Crystal record: TaSn3S2Se6 (P3m1)

The starting structure is that of SnSe2 (P-3m1), with 1/4 of the Se replaced by S and 1/4 of the Sn replaced by Ta in one ordered arrangement.

How was it computed?
VASP relaxed the cell in r2SCAN+D3(BJ), with PBE PAW potentials (S, Se, Sn_d, Ta_pv), a 450 eV cutoff, Gaussian smearing of 0.1 eV. That geometry also served for the hybrid HSE06+D3(BJ) (VASP). A copy was also relaxed with rev-vdW-DF2 (VASP).

Computing times, on virtual CPUs of a shared Intel Xeon server
Method | k-points | One run
r2SCAN+D3(BJ) (VASP) | 11×11×2 | not given
r2SCAN+D3(BJ) (GPAW) | 11×11×2 | 6.1 min on 8 CPUs
rev-vdW-DF2 (VASP) | 11×11×2 | not given
mBEEF (VASP) | 11×11×2 | not given
r2SCAN (VASP) | 11×11×2 | not given
HSE06+D3(BJ) (VASP) | 10×10×2 | not given
One run is the wall time to compute the 12-atom cell from scratch, at fixed geometry with those k-points, plus any analysis of its bands, orbitals and charges, which differs between methods. HSE06+D3(BJ) (VASP) takes its exact exchange from every second k-point along each axis.

The formation energy's elemental references include the S8 molecule. HSE06+D3(BJ) tends to make a metal's bands too wide and its moments too large, so a GGA is often nearer to measurement. The density of states is a broadened average over interpolated bands, and can be 20% or more from the value at the Fermi level itself.

Where are the atoms?
The crystal is trigonal (P3m1). Its primitive cell in extended XYZ format, in Å:
12
Lattice="3.7075 0 0 -1.8538 3.2108 0 0 0 24.6461" pbc="T T T"
S 0 2.141 7.608
S 0 2.141 20.028
Se 1.854 1.07 4.707
Se 0 2.141 1.667
Se 1.854 1.07 10.588
Se 1.854 1.07 16.967
Se 0 2.141 13.813
Se 1.854 1.07 23.088
Sn 0 0 0.051
Sn 0 0 12.199
Sn 0 0 18.573
Ta 0 0 6.264

What does the calculation predict?
Formation energy (eV/atom): r2SCAN+D3(BJ) gives −0.567, rev-vdW-DF2 gives −0.468
Volume per atom (Å³): r2SCAN+D3(BJ) gives 24.45, rev-vdW-DF2 gives 24.46
Density of states within 0.4 eV of E_F (states/eV per atom): r2SCAN+D3(BJ) gives 0.21, HSE06+D3(BJ) gives 0.15, rev-vdW-DF2 gives 0.24

It has no band gap in r2SCAN+D3(BJ), and the states at the Fermi level are mainly Ta d. It has none in HSE06+D3(BJ) either.